Relaxed structures: ScGaTe2H2

In ScGaTe2H2, every Ga atom was replaced by Al or In. Each began in the structure of ScGaTe2H2, and the atoms and the lattice relaxed within its symmetry.

ScGaTe2H2 (Pmm2), unstable to distortion according to a learned potential, relaxed in PBEsol (GPAW) (doubtful):
{"group": "Pmm2", "cell": {"a": 3.35, "b": 4.012, "c": 7.8}, "sites": [["Ga", "1a", 0, 0, 0.0328], ["H", "1a", 0, 0, 0.6478], ["H", "1c", 0.5, 0, 0.1192], ["Sc", "1c", 0.5, 0, 0.5353], ["Te", "1b", 0, 0.5, 0.3445], ["Te", "1d", 0.5, 0.5, 0.8204]]}

ScInTe2H2 (Pmm2), held on the lattice of ScGaTe2H2, relaxed in PBEsol (GPAW):
{"group": "Pmm2", "cell": {"a": 3.35, "b": 4.01, "c": 7.805}, "sites": [["H", "1a", 0, 0, 0.6426], ["H", "1c", 0.5, 0, 0.1427], ["In", "1a", 0, 0, 0.0251], ["Sc", "1c", 0.5, 0, 0.5286], ["Te", "1b", 0, 0.5, 0.351], ["Te", "1d", 0.5, 0.5, 0.81]]}
